Crystal record: Be15Nb6Ni8 (Fm-3m)

The starting structure is Materials Project mp-1214229.

Method
VASP relaxed the atoms and the lattice in PBE, with PBE PAW potentials (Be, Ni_pv, Nb_pv), a 520 eV cutoff, Gaussian smearing of 0.1 eV and 4×4×4 k-points along the computed cell's own vectors. The spins are collinear and spin–orbit coupling is left out, so no moment has an orbital part. An atom's moment is the part within a sphere round it, so the atoms' moments needn't add up to the cell's.

Computing times, on virtual CPUs of a shared Intel Xeon server
Method | k-points | Work | Runs | Total CPU time
PBE (VASP) | 4×4×4 | 1 cell of 29 atoms, relaxed | 4 | 2.3 h
A total includes any relaxation, mostly from another method's geometry, and further runs for band edges, spin states, other properties or references, whose cells and meshes can differ.

The PBE formation energy is against the pure elements, each relaxed by the same method, and has no fitted corrections. In a test on known compounds, such values lay typically 0.05 eV per atom from measured enthalpies, and over 0.18 in one case of ten. It doesn't show whether the crystal is stable against other compounds.

Results
Property | Method and value
Net spin moment of the 29-atom cell | PBE gives 0.00 μB
Formation energy | PBE gives −0.384 eV/atom
Volume | PBE gives 10.58 Å³ per atom

In PBE the state given has no atom with a moment of 0.1 μB or more, and no gap or one of under 0.1 eV. Its spins started with sizes of 1.5 μB on Ni. The crystal was first relaxed from a start with parallel spins, and two other patterns of signs were then tried at that geometry. Both ended with much the same moments as the first. An order that wasn't tried may lie lower. The relaxation kept the symmetry of the atoms and their starting spins. Any distortions of under 0.02 Å were then averaged out.

Structure
The crystal is cubic (Fm-3m). Its 29-atom cell in extended XYZ format, in Å:
29
Lattice="0 5.3538 5.3538 5.3538 0 5.3538 5.3538 5.3538 0" pbc="T T T"
Be 3.494 3.494 3.494
Be 7.214 7.214 7.214
Be 1.86 1.86 3.494
Be 1.86 3.494 1.86
Be 8.848 8.848 7.214
Be 8.848 7.214 8.848
Be 3.494 1.86 1.86
Be 7.214 8.848 8.848
Be 0 2.677 2.677
Be 5.354 2.677 2.677
Be 2.677 0 2.677
Be 2.677 5.354 2.677
Be 2.677 2.677 0
Be 2.677 2.677 5.354
Be 0 0 0
Ni 1.314 1.314 1.314
Ni 9.394 9.394 9.394
Ni 4.04 4.04 1.314
Ni 4.04 1.314 4.04
Ni 6.668 6.668 9.394
Ni 6.668 9.394 6.668
Ni 1.314 4.04 4.04
Ni 9.394 6.668 6.668
Nb 3.184 5.354 5.354
Nb 7.523 5.354 5.354
Nb 5.354 3.184 5.354
Nb 5.354 7.523 5.354
Nb 5.354 5.354 3.184
Nb 5.354 5.354 7.523

Spin moments in μB, in the same order of atoms:
PBE: 0.00 0.00 0.00 0.00 0.00 0.00 0.00 0.00 0.00 0.00 0.00 0.00 0.00 0.00 0.00 0.00 0.00 0.00 0.00 0.00 0.00 0.00 0.00 0.00 0.00 0.00 0.00 0.00 0.00